Relaxed structures: Al5P4As

One point defect at a time was put into Al5P4As: Al vacancy (site 3 of 5); P vacancy (site 1 of 4). The perfect cell has 30 atoms. Its lattice was held, and the atoms relaxed.

A neutral Al vacancy (site 3 of 5) in Al5P4As (R3m), 30-atom cell, spin-polarized, relaxed in LDA (VASP):
29
Lattice="-5.8157 3.3577 0 5.8157 3.3577 0 1.9386 -1.1192 -15.8261" pbc="T T T"
P -3.882 2.241 -13.506
P 0.002 2.241 -13.518
P 3.876 2.235 -13.518
Al -1.935 1.117 -12.734
Al 1.938 1.126 -12.724
Al -0.006 4.474 -12.724
As -1.938 1.119 -10.274
As 1.935 1.127 -10.266
As -0.009 4.476 -10.266
Al 0.015 -0.008 -9.32
Al -1.963 3.347 -9.319
Al 1.936 3.385 -9.319
P 0.107 -0.062 -6.985
P -2.046 3.296 -6.982
P 1.938 3.482 -6.982
Al -0.001 2.238 -6.307
Al 3.878 2.24 -6.307
P -3.871 2.235 -4.077
P 0.004 2.237 -3.947
P 3.881 2.236 -3.947
Al -1.958 1.13 -3.237
Al 1.942 1.088 -3.24
Al 0.028 4.49 -3.24
P -1.946 1.123 -0.846
P 1.939 1.106 -0.848
P 0.011 4.483 -0.848
Al -0.001 0.001 -0.063
Al -1.934 3.359 -0.07
Al 1.94 3.354 -0.07

A neutral P vacancy (site 1 of 4) in Al5P4As (R3m), 30-atom cell, relaxed in LDA (VASP):
29
Lattice="-5.8157 3.3577 0 5.8157 3.3577 0 1.9386 -1.1192 -15.8261" pbc="T T T"
P -3.872 2.235 -13.557
P 0.021 2.189 -13.619
P 3.931 2.245 -13.619
Al -1.914 1.105 -12.78
Al 1.973 1.123 -12.803
Al 0.014 4.445 -12.803
As -1.94 1.12 -10.31
As 1.951 1.123 -10.336
As 0.003 4.464 -10.336
Al 0.009 -0.005 -9.432
Al -1.935 3.365 -9.409
Al 1.934 3.351 -9.409
P 0.002 -0.001 -7.046
P -1.95 3.388 -7.03
P 1.907 3.352 -7.03
Al -3.867 2.233 -6.244
Al -0.045 2.227 -6.225
Al 3.865 2.283 -6.225
P -3.868 2.233 -3.867
P -0.088 2.224 -3.836
P 3.846 2.322 -3.836
Al 1.906 1.135 -3.16
Al -0.03 4.497 -3.16
Al -2.001 1.155 -2.803
P 1.949 1.099 -0.818
P 0.022 4.478 -0.818
Al -1.912 3.225 -0.186
Al 2.067 3.401 -0.186
Al -0.041 0.024 -0.096
